Relaxed structures: Au3Ga2Al

Films of Au3Ga2Al with (001) faces were cut to different thicknesses. Each has the bulk's composition, and bare surfaces. Indices refer to the conventional cell of the ordered crystal (Pmmn). On the tetragonal axes of the simpler crystal in which Al and Ga aren't told apart, (001) is of the type {001}. The in-plane lattice was held at the bulk's, and all atoms relaxed.

Au3Ga2Al (Pmmn), relaxed in PBEsol:
{"group": "Pmmn", "origin": 2, "cell": {"a": 3.715, "b": 10.393, "c": 5.237}, "sites": [["Al", "2a", 0.25, 0.25, 0.6555], ["Au", "2a", 0.25, 0.25, 0.1656], ["Au", "4e", 0.25, 0.589, 0.1671], ["Ga", "4e", 0.25, 0.5829, 0.6616]]}

The (001) surface of Au3Ga2Al (Pmmn), 5.2 Å film, relaxed in r2SCAN:
12
Lattice="3.7395 0 0 0 10.5967 0 0 0 16.5035" pbc="T T F"
Au 1.87 5.298 6.649
Au 1.87 1.684 6.846
Au 1.87 8.912 6.846
Ga 0 3.517 6.891
Ga 0 7.08 6.891
Al 0 0 7.281
Al 1.87 5.298 9.223
Ga 1.87 1.782 9.612
Ga 1.87 8.815 9.612
Au 0 3.614 9.658
Au 0 6.983 9.658
Au 0 0 9.854

The (001) surface of Au3Ga2Al (Pmmn), 5.2 Å film, relaxed in PBEsol:
12
Lattice="3.7155 0 0 0 10.3917 0 0 0 16.5035" pbc="T T F"
Au 1.858 5.196 6.64
Au 1.858 1.654 6.825
Au 1.858 8.737 6.825
Ga 0 3.445 6.94
Ga 0 6.947 6.94
Al 0 0 7.297
Al 1.858 5.196 9.206
Ga 1.858 1.751 9.563
Ga 1.858 8.64 9.563
Au 0 3.541 9.679
Au 0 6.85 9.679
Au 0 0 9.863

The (001) surface of Au3Ga2Al (Pmmn), 10.5 Å film, relaxed in r2SCAN:
24
Lattice="3.7395 0 0 0 10.5967 0 0 0 21.7407" pbc="T T F"
Au 1.87 5.298 6.625
Au 1.87 1.662 6.712
Au 1.87 8.934 6.712
Ga 0 3.506 7.076
Ga 0 7.091 7.076
Al 0 0 7.329
Al 1.87 5.298 9.097
Ga 1.87 1.796 9.272
Ga 1.87 8.8 9.272
Au 0 3.638 9.804
Au 0 6.959 9.804
Au 0 0 9.94
Au 1.87 5.298 11.801
Au 1.87 1.66 11.937
Au 1.87 8.936 11.937
Ga 0 3.502 12.469
Ga 0 7.095 12.469
Al 0 0 12.644
Al 1.87 5.298 14.412
Ga 1.87 1.792 14.664
Ga 1.87 8.804 14.664
Au 0 3.636 15.029
Au 0 6.961 15.029
Au 0 0 15.116

The (001) surface of Au3Ga2Al (Pmmn), 10.5 Å film, relaxed in PBEsol:
24
Lattice="3.7155 0 0 0 10.3917 0 0 0 21.7407" pbc="T T F"
Au 1.858 5.196 6.619
Au 1.858 1.626 6.672
Au 1.858 8.766 6.672
Ga 0 3.43 7.109
Ga 0 6.962 7.109
Al 0 0 7.352
Al 1.858 5.196 9.092
Ga 1.858 1.763 9.224
Ga 1.858 8.628 9.224
Au 0 3.552 9.857
Au 0 6.84 9.857
Au 0 0 9.977
Au 1.858 5.196 11.764
Au 1.858 1.644 11.884
Au 1.858 8.748 11.884
Ga 0 3.432 12.517
Ga 0 6.959 12.517
Al 0 0 12.649
Al 1.858 5.196 14.389
Ga 1.858 1.766 14.631
Ga 1.858 8.626 14.631
Au 0 0 15.122
Au 0 3.57 15.069
Au 0 6.822 15.069

The (001) surface of Au3Ga2Al (Pmmn), 15.7 Å film, relaxed in r2SCAN:
36
Lattice="3.7395 0 0 0 10.5967 0 0 0 26.9779" pbc="T T F"
Au 1.87 5.298 6.605
Au 1.87 1.664 6.676
Au 1.87 8.933 6.676
Ga 0 3.508 7.056
Ga 0 7.088 7.056
Al 0 0 7.298
Al 1.87 5.298 9.073
Ga 1.87 1.808 9.221
Ga 1.87 8.788 9.221
Au 0 3.641 9.809
Au 0 6.956 9.809
Au 0 0 9.915
Au 1.87 5.298 11.749
Au 1.87 1.674 11.848
Au 1.87 8.923 11.848
Ga 0 3.523 12.526
Ga 0 7.074 12.526
Al 0 0 12.671
Al 1.87 5.298 14.307
Ga 1.87 1.776 14.452
Ga 1.87 8.821 14.452
Au 0 3.624 15.13
Au 0 6.972 15.13
Au 0 0 15.229
Au 1.87 5.298 17.063
Au 1.87 1.658 17.169
Au 1.87 8.939 17.169
Ga 0 3.49 17.757
Ga 0 7.107 17.757
Al 0 0 17.905
Al 1.87 5.298 19.68
Ga 1.87 1.79 19.921
Ga 1.87 8.807 19.921
Au 0 3.634 20.302
Au 0 6.963 20.302
Au 0 0 20.373

The (001) surface of Au3Ga2Al (Pmmn), 15.7 Å film, relaxed in PBEsol:
36
Lattice="3.7155 0 0 0 10.3917 0 0 0 26.9779" pbc="T T F"
Au 1.858 1.633 6.634
Au 1.858 5.196 6.614
Au 1.858 8.759 6.634
Ga 0 3.435 7.106
Ga 0 6.957 7.106
Al 0 0 7.308
Al 1.858 5.196 9.079
Ga 1.858 1.771 9.166
Ga 1.858 8.621 9.166
Au 0 0 9.945
Au 0 3.55 9.877
Au 0 6.842 9.877
Au 1.858 5.196 11.732
Au 1.858 1.664 11.784
Au 1.858 8.728 11.784
Ga 0 3.459 12.584
Ga 0 6.933 12.584
Al 0 0 12.67
Al 1.858 5.196 14.308
Ga 1.858 1.737 14.394
Ga 1.858 8.655 14.394
Au 0 0 15.246
Au 0 3.532 15.194
Au 0 6.859 15.194
Au 1.858 5.196 17.033
Au 1.858 1.646 17.101
Au 1.858 8.746 17.101
Ga 0 3.425 17.812
Ga 0 6.967 17.812
Al 0 0 17.899
Al 1.858 5.196 19.67
Ga 1.858 1.761 19.871
Ga 1.858 8.63 19.871
Au 0 3.563 20.343
Au 0 6.828 20.343
Au 0 0 20.364
